Relaxed structures: InGa3S4

In InGa3S4, every S atom was replaced by Se or Te. Each began in the structure of InGa3S4, and the atoms and the lattice relaxed within its symmetry.

InGa3Se4 (P3m1), held on the lattice of InGa3S4, relaxed in PBE+D3(BJ):
{"group": "P3m1", "cell": {"a": 3.656, "c": 15.677}, "sites": [["Ga", "1a", 0, 0, 0.1624], ["Ga", "1c", "2/3", "1/3", 0.6747], ["Ga", "1c", "2/3", "1/3", 0.8279], ["In", "1a", 0, 0, 0.3264], ["Se", "1a", 0, 0, 0.5977], ["Se", "1a", 0, 0, 0.9051], ["Se", "1c", "2/3", "1/3", 0.0853], ["Se", "1c", "2/3", "1/3", 0.4205]]}
